Pb2SBr2 (Cmcm)

The starting structure is a calculated one, made by putting other elements into a structure from the Materials Project or the Crystallography Open Database and relaxing it with the learned potential PET-OMat.

How was it computed?
Structure relaxed by r2SCAN+rVV10 in the program VASP. Also run on that structure: the hybrid HSE06 (VASP) and mBEEF (VASP). Relaxed separately: rev-vdW-DF2 (VASP).

Computing times, on virtual CPUs of a shared AMD EPYC server
Method | k-points | One run
r2SCAN+rVV10 (VASP) | 6×6×2 | 3.4 min on 16 CPUs
rev-vdW-DF2 (VASP) | 6×6×2 | 2.6 min on 8 CPUs
mBEEF (VASP) | 6×6×2 | 4.2 min on 4 CPUs
HSE06 (VASP) | 3×3×1 | 2.4 min on 8 CPUs
One run is the wall time to compute the 10-atom cell from scratch, at fixed geometry with those k-points, plus any analysis of its bands, orbitals and charges, which differs between methods.

Spin-orbit coupling is left out of the properties listed below, though the crystal holds Pb. The formation energy's elemental references include the Br2 molecule and the S8 molecule. mBEEF is a meta-GGA that was fitted to molecules, solids and adsorption together. mBEEF typically makes a semiconductor's gap 0.5 eV too narrow.

Where are the atoms?
The crystal is orthorhombic (Cmcm). Its primitive cell in POSCAR format:
Pb2SBr2
1.0
2.1167 -7.0682 0
2.1167 7.0682 0
0 0 10.3579
S Br Pb
2 4 4
Direct
0.0881 0.9119 0.25
0.9119 0.0881 0.75
0.6492 0.3508 0.5604
0.3508 0.6492 0.4396
0.3508 0.6492 0.0604
0.6492 0.3508 0.9396
0 0 0
0 0 0.5
0.7108 0.2892 0.25
0.2892 0.7108 0.75

What does the calculation predict?
Property | r2SCAN+rVV10 | HSE06 | rev-vdW-DF2 | mBEEF
Band gap (eV) | 2.00 | 2.42 | 1.60 | 2.18
Formation energy (eV/atom) | −1.022 | n/a | −0.933 | n/a
Volume per atom (Å³) | 30.99 | n/a | 31.26 | n/a
Harmonic-mean electron mass (m_e) | 0.357 | n/a | 0.343 | n/a
Harmonic-mean hole mass (m_e) | 0.84 | n/a | 0.85 | n/a

In r2SCAN+rVV10 the gap is indirect; the conduction edge is mainly Pb p.